RbCoRe2O8 (P-3m1)

The starting structure is that of CsFeMo2O8 (P-3), with Fe replaced by Co, Mo replaced by Re, and Cs replaced by Rb.

Method
VASP relaxed the atoms and the lattice in PBE+U, with PBE PAW potentials (O, Co, Rb_sv, Re), a 520 eV cutoff, Gaussian smearing of 0.05 eV, U = 3.32 eV on Co d and 4×4×4 k-points along the computed cell's own vectors. r2SCAN was run once at that geometry, with no U, from the same starting spins. The spins are collinear and spin–orbit coupling is left out, so no moment has an orbital part. An atom's moment is the part within a sphere round it, so the atoms' moments needn't add up to the cell's. In a test, such moments on V to Ni lay typically 0.2 to 0.4 μB from measured ordered moments. In a test, a search of spin orders like the one below ended with antiparallel spins for three in four known antiferromagnets, and with parallel ones for seven in eight ferromagnets.

Computing times, on virtual CPUs of a shared Intel Xeon server
Method | k-points | Work | Runs | Total CPU time
PBE+U (VASP) | 4×4×4 | 1 cell of 24 atoms, relaxed | 18 | 13 h
r2SCAN (VASP) | 4×4×4 | 1 cell of 24 atoms, fixed geometry | 1 | 2.7 h
A total includes any relaxation, mostly from another method's geometry, and further runs for band edges, spin states, other properties or references, whose cells and meshes can differ.

The PBE+U formation energy is against the pure elements, each relaxed by the same method but with no U on Co. It includes the fitted corrections of Wang et al. (2021) that the Materials Project uses: −0.687 eV for each O and −1.638 eV for each Co. In a test on known compounds, such values lay typically 0.05 eV per atom from measured enthalpies, and over 0.18 in one case of ten. It doesn't show whether the crystal is stable against other compounds.

Results
Property | Method and value
Net spin moment of the 24-atom cell | PBE+U gives 0.00 μB, r2SCAN gives 0.00 μB
Formation energy | PBE+U gives −2.035 eV/atom
Volume | PBE+U gives 18.79 Å³ per atom

In PBE+U the state given has antiparallel spins that cancel, and a gap at the computed k-points. Its spins started with sizes of 4 μB on Co. The cell was doubled to hold this order. The crystal was first relaxed from a start with parallel spins, and two other patterns of signs were then tried at that geometry. The lower lay 2 meV per atom of Co below the first state, so it was relaxed in its turn and is the one given. The first had parallel spins, with a net moment of 4.00 μB for this cell. So small a difference leaves the true order open. The relaxation kept the symmetry of the atoms and their starting spins. Any distortions of under 0.02 Å were then averaged out. The crystal started in the space group P-3 and ended in P-3m1. That change may belong to this one state at 0 K, and need not be seen in a sample.

Structure
The crystal is trigonal (P-3m1). Its 24-atom cell in JSON:
{"lattice_angstrom": [[-5.8386, 0.0, 0.0], [2.9193, -5.0564, -7.6386], [2.9193, -5.0564, 7.6386]], "species": ["O", "O", "O", "O", "O", "O", "O", "O", "O", "O", "O", "O", "O", "O", "O", "O", "Co", "Co", "Rb", "Rb", "Re", "Re", "Re", "Re"], "fractional": [[0.6667, 0.4343, 0.899], [0.3333, 0.5657, 0.101], [0.8322, 0.7522, 0.9122], [0.3356, 0.5039, 0.6639], [0.8322, 0.5039, 0.6639], [0.1678, 0.2478, 0.0878], [0.6644, 0.4961, 0.3361], [0.1678, 0.4961, 0.3361], [0.6667, 0.9343, 0.399], [0.3333, 0.0657, 0.601], [0.8322, 0.2522, 0.4122], [0.3356, 0.0039, 0.1639], [0.8322, 0.0039, 0.1639], [0.1678, 0.7478, 0.5878], [0.6644, 0.9961, 0.8361], [0.1678, 0.9961, 0.8361], [0.0, 0.0, 0.0], [0.0, 0.5, 0.5], [0.0, 0.75, 0.25], [0.0, 0.25, 0.75], [0.6667, 0.5496, 0.7838], [0.3333, 0.4504, 0.2162], [0.6667, 0.0496, 0.2838], [0.3333, 0.9504, 0.7162]]}

Spin moments in μB, in the same order of atoms:
PBE+U: 0.00 0.00 0.01 −0.01 −0.01 0.01 −0.01 −0.01 0.00 0.00 −0.01 0.01 0.01 −0.01 0.01 0.01 2.13 −2.13 0.00 0.00 0.01 0.01 −0.01 −0.01
r2SCAN: 0.01 0.01 0.02 −0.02 −0.02 0.02 −0.02 −0.02 −0.01 −0.01 −0.02 0.02 0.02 −0.02 0.02 0.02 2.18 −2.18 0.00 0.00 0.03 0.03 −0.03 −0.03